Relaxed structures: CsNaLiAs

In CsNaLiAs, every As atom was replaced by P or Sb. Each began in the structure of CsNaLiAs, and the atoms and the lattice relaxed within its symmetry.

CsNaLiAs (R3m), relaxed in PBEsol (Quantum ESPRESSO):
{"group": "R3m", "cell": {"a": 4.731, "c": 19.685}, "sites": [["As", "3a", 0, 0, 0.7952], ["Cs", "3a", 0, 0, 0.0006], ["Li", "3a", 0, 0, 0.4631], ["Na", "3a", 0, 0, 0.1795]]}

CsNaLiAs (R3m), relaxed in r2SCAN (VASP):
{"group": "R3m", "cell": {"a": 4.768, "c": 20.001}, "sites": [["As", "3a", 0, 0, 0.7979], ["Cs", "3a", 0, 0, 0.9996], ["Li", "3a", 0, 0, 0.4647], ["Na", "3a", 0, 0, 0.1762]]}

CsNaLiAs (R3m), relaxed in LDA (VASP):
{"group": "R3m", "cell": {"a": 4.653, "c": 19.244}, "sites": [["As", "3a", 0, 0, 0.7954], ["Cs", "3a", 0, 0, 0.9997], ["Li", "3a", 0, 0, 0.4634], ["Na", "3a", 0, 0, 0.1799]]}

CsNaLiAs (R3m), relaxed in OFR2 (VASP):
{"group": "R3m", "cell": {"a": 4.723, "c": 19.662}, "sites": [["As", "3a", 0, 0, 0.7964], ["Cs", "3a", 0, 0, 0.9994], ["Li", "3a", 0, 0, 0.4654], ["Na", "3a", 0, 0, 0.1772]]}

CsNaLiAs (R3m), relaxed in B3PW91 (VASP):
{"group": "R3m", "cell": {"a": 4.791, "c": 20.122}, "sites": [["As", "3a", 0, 0, 0.7972], ["Cs", "3a", 0, 0, 0.0004], ["Li", "3a", 0, 0, 0.4647], ["Na", "3a", 0, 0, 0.1762]]}

CsNaLiP (R3m), relaxed in PBEsol (Quantum ESPRESSO):
{"group": "R3m", "cell": {"a": 4.593, "c": 19.524}, "sites": [["Cs", "3a", 0, 0, 0.998], ["Li", "3a", 0, 0, 0.5379], ["Na", "3a", 0, 0, 0.8204], ["P", "3a", 0, 0, 0.2054]]}

CsNaLiP (R3m), relaxed in r2SCAN (VASP):
{"group": "R3m", "cell": {"a": 4.638, "c": 19.758}, "sites": [["Cs", "3a", 0, 0, 0.9997], ["Li", "3a", 0, 0, 0.5357], ["Na", "3a", 0, 0, 0.8238], ["P", "3a", 0, 0, 0.2024]]}

CsNaLiP (R3m), relaxed in LDA (VASP):
{"group": "R3m", "cell": {"a": 4.524, "c": 19.079}, "sites": [["Cs", "3a", 0, 0, 0.9992], ["Li", "3a", 0, 0, 0.5375], ["Na", "3a", 0, 0, 0.82], ["P", "3a", 0, 0, 0.2049]]}

CsNaLiP (R3m), relaxed in OFR2 (VASP):
{"group": "R3m", "cell": {"a": 4.597, "c": 19.51}, "sites": [["Cs", "3a", 0, 0, 0.0007], ["Li", "3a", 0, 0, 0.4636], ["Na", "3a", 0, 0, 0.1782], ["P", "3a", 0, 0, 0.7958]]}

CsNaLiP (R3m), relaxed in B3PW91 (VASP):
{"group": "R3m", "cell": {"a": 4.655, "c": 19.904}, "sites": [["Cs", "3a", 0, 0, 0.9984], ["Li", "3a", 0, 0, 0.5362], ["Na", "3a", 0, 0, 0.8237], ["P", "3a", 0, 0, 0.2033]]}

CsNaLiSb (R3m), relaxed in PBEsol (Quantum ESPRESSO):
{"group": "R3m", "cell": {"a": 5.045, "c": 20.143}, "sites": [["Cs", "3a", 0, 0, 0.0012], ["Li", "3a", 0, 0, 0.5351], ["Na", "3a", 0, 0, 0.821], ["Sb", "3a", 0, 0, 0.2043]]}

CsNaLiSb (R3m), relaxed in r2SCAN (VASP):
{"group": "R3m", "cell": {"a": 5.098, "c": 20.604}, "sites": [["Cs", "3a", 0, 0, 0.0017], ["Li", "3a", 0, 0, 0.5337], ["Na", "3a", 0, 0, 0.8244], ["Sb", "3a", 0, 0, 0.2019]]}

CsNaLiSb (R3m), relaxed in LDA (VASP):
{"group": "R3m", "cell": {"a": 4.969, "c": 19.726}, "sites": [["Cs", "3a", 0, 0, 0.0017], ["Li", "3a", 0, 0, 0.5348], ["Na", "3a", 0, 0, 0.8206], ["Sb", "3a", 0, 0, 0.2044]]}

CsNaLiSb (R3m), relaxed in OFR2 (VASP):
{"group": "R3m", "cell": {"a": 5.034, "c": 20.149}, "sites": [["Cs", "3a", 0, 0, 0.0022], ["Li", "3a", 0, 0, 0.5328], ["Na", "3a", 0, 0, 0.8232], ["Sb", "3a", 0, 0, 0.2034]]}

CsNaLiSb (R3m), relaxed in B3PW91 (VASP):
{"group": "R3m", "cell": {"a": 5.114, "c": 20.686}, "sites": [["Cs", "3a", 0, 0, 0.9988], ["Li", "3a", 0, 0, 0.4661], ["Na", "3a", 0, 0, 0.1758], ["Sb", "3a", 0, 0, 0.7976]]}

CsNaLiP (R3m), held on the lattice of CsNaLiAs, relaxed in HSE06 (VASP):
{"group": "R3m", "cell": {"a": 4.768, "c": 19.988}, "sites": [["Cs", "3a", 0, 0, 0.001], ["Li", "3a", 0, 0, 0.4657], ["Na", "3a", 0, 0, 0.1735], ["P", "3a", 0, 0, 0.7982]]}

CsNaLiP (R3m), held on the lattice of CsNaLiAs, relaxed in PBEsol (Quantum ESPRESSO):
{"group": "R3m", "cell": {"a": 4.731, "c": 19.685}, "sites": [["Cs", "3a", 0, 0, 0.9982], ["Li", "3a", 0, 0, 0.5361], ["Na", "3a", 0, 0, 0.8235], ["P", "3a", 0, 0, 0.2038]]}

CsNaLiP (R3m), held on the lattice of CsNaLiAs, relaxed in r2SCAN (VASP):
{"group": "R3m", "cell": {"a": 4.769, "c": 19.995}, "sites": [["Cs", "3a", 0, 0, 0], ["Li", "3a", 0, 0, 0.4663], ["Na", "3a", 0, 0, 0.1732], ["P", "3a", 0, 0, 0.7989]]}

CsNaLiP (R3m), held on the lattice of CsNaLiAs, relaxed in LDA (VASP):
{"group": "R3m", "cell": {"a": 4.653, "c": 19.251}, "sites": [["Cs", "3a", 0, 0, 0.9991], ["Li", "3a", 0, 0, 0.5359], ["Na", "3a", 0, 0, 0.8231], ["P", "3a", 0, 0, 0.2035]]}

CsNaLiP (R3m), held on the lattice of CsNaLiAs, relaxed in OFR2 (VASP):
{"group": "R3m", "cell": {"a": 4.724, "c": 19.668}, "sites": [["Cs", "3a", 0, 0, 0.9997], ["Li", "3a", 0, 0, 0.5341], ["Na", "3a", 0, 0, 0.8255], ["P", "3a", 0, 0, 0.2023]]}

CsNaLiP (R3m), held on the lattice of CsNaLiAs, relaxed in B3PW91 (VASP):
{"group": "R3m", "cell": {"a": 4.786, "c": 20.137}, "sites": [["Cs", "3a", 0, 0, 0.9986], ["Li", "3a", 0, 0, 0.5345], ["Na", "3a", 0, 0, 0.8266], ["P", "3a", 0, 0, 0.2019]]}
